SnGe5S2Te4 (Cm)

The starting structure is that of GeTe (R3m), with 1/6 of the Ge replaced by Sn and 1/3 of the Te replaced by S in one ordered arrangement.

How was it computed?
r2SCAN: meta-GGA DFT (our DFT code), gave the structure
HSE06: hybrid DFT (our DFT code), relaxed for itself
PBEsol: plane-wave DFT (our DFT code), relaxed for itself

Computing times, on virtual CPUs of a shared AMD EPYC server
Method | k-points | One run
r2SCAN (our DFT code) | 6×3×6 | 2.7 min on 1 CPU
PBEsol (our DFT code) | 6×3×6 | 1.7 min on 1 CPU
GLLB-SC (GPAW) | 6×3×6 | not given
TASK (GPAW) | 6×3×6 | not given
revM06 (VASP) | 4×2×4 | not given
HSE06 (our DFT code) | 4×2×4 | 2.6 min on 2 CPUs
One run is the wall time to compute the 12-atom cell from scratch, at fixed geometry with those k-points, plus any analysis of its bands, orbitals and charges, which differs between methods. Semilocal runs correct the energies, forces and stresses of HSE06 (our DFT code) for a coarse k-mesh, and a single run's time leaves them out.

Spin-orbit coupling is left out of the properties listed below, though the crystal holds Te. The formation energy's elemental references include the S8 molecule. The HSE06 k-mesh is coarse, which can put its gap about 0.05 eV off.

Where are the atoms?
The crystal is monoclinic, Cm (No. 8), with a = 18.926 Å, b = 4.102 Å, c = 8.742 Å, β = 108.6°. Its sites are S 2a (0.8182, 0, 0.438), 2a (0.4895, 0, 0.788); Ge 2a (0.0010, 0, 0.968), 2a (0.6655, 0, 0.831), 2a (0.0013, 0, 0.492), 2a (0.6807, 0, 0.336), 2a (0.3350, 0, 0.173); Sn 2a (0.3394, 0, 0.651); Te 2a (0.1553, 0, 0.605), 2a (0.4924, 0, 0.271), 2a (0.1587, 0, 0.104), 2a (0.8209, 0, 0.948).

What is known of its stability?
The polar vibrations of monochalcogenides of Ge, Sn or Pb are sensitive to the pseudopotential, the basis and, with a narrow gap or none, the k-mesh. Under one functional, two programs can differ on them by tens of cm⁻¹, and even on whether the cell is stable, so a difference between methods needn't come from the functional. At 0 K, r2SCAN finds no imaginary vibration at the zone centre.

What does the calculation predict?
Band gap (eV): r2SCAN gives 0.52, HSE06 gives 0.70, PBEsol gives 0.30
Formation energy (eV/atom): r2SCAN gives −0.101, HSE06 gives −0.102, PBEsol gives −0.166
Volume per atom (Å³): r2SCAN gives 26.80, HSE06 gives 26.37, PBEsol gives 24.83
Bulk modulus (GPa): PBEsol gives 44

In r2SCAN the gap is indirect; the valence edge is mainly Te p and Ge s. revM06 typically makes a semiconductor's gap 1.3 eV too wide. The hybrid revM06 in the program VASP disagrees on the band gap, giving 1.88 eV.